Relaxed structures: GeO2

In GeO2, every Ge atom was replaced by Si or Sn. Each began in the structure of GeO2, and the atoms and the lattice relaxed within its symmetry.

SiO2 (Pnma), relaxed in r2SCAN:
{"group": "Pnma", "cell": {"a": 5.213, "b": 3.531, "c": 7.537}, "sites": [["O", "4c", 0.0246, 0.75, 0.9141], ["O", "4c", 0.1599, 0.75, 0.2966], ["Si", "4c", 0.0461, 0.25, 0.8636]]}
